Relaxed structures: Co4Ge

In Co4Ge, the spins of the Co atoms were started parallel, alternating in sign from one plane of Co to the next, or absent. The atoms, the lattice and the sizes of the moments relaxed in each state.

Co4Ge (C2/c), spins ferromagnetic, relaxed in r2SCAN:
{"group": "C2/c", "cell": {"a": 4.694, "b": 11.495, "c": 4.747, "beta": 117.66}, "sites": [["Co", "4e", 0, 0.2541, 0.25], ["Co", "4e", 0, 0.351, 0.75], ["Co", "8f", 0.2452, 0.4616, 0.5039], ["Ge", "4e", 0, 0.1494, 0.75]]}

Co4Ge (C2/c), spins ferromagnetic, relaxed in PBEsol:
{"group": "C2/c", "cell": {"a": 4.692, "b": 11.156, "c": 4.696, "beta": 117.15}, "sites": [["Co", "4e", 0, 0.2518, 0.75], ["Co", "4e", 0, 0.3483, 0.25], ["Co", "8f", 0.2408, 0.4602, 0.9993], ["Ge", "4e", 0, 0.1453, 0.25]]}

Co4Ge (C2/c), no spin, relaxed in r2SCAN:
{"group": "C2/c", "cell": {"a": 4.758, "b": 10.991, "c": 4.626, "beta": 117.25}, "sites": [["Co", "4e", 0, 0.2458, 0.75], ["Co", "4e", 0, 0.3488, 0.25], ["Co", "8f", 0.24, 0.4581, 0.9964], ["Ge", "4e", 0, 0.1436, 0.25]]}

Co4Ge (C2/c), no spin, relaxed in PBEsol:
{"group": "C2/c", "cell": {"a": 4.72, "b": 10.996, "c": 4.628, "beta": 117.15}, "sites": [["Co", "4e", 0, 0.2465, 0.25], ["Co", "4e", 0, 0.3484, 0.75], ["Co", "8f", 0.2404, 0.4582, 0.4968], ["Ge", "4e", 0, 0.1439, 0.75]]}
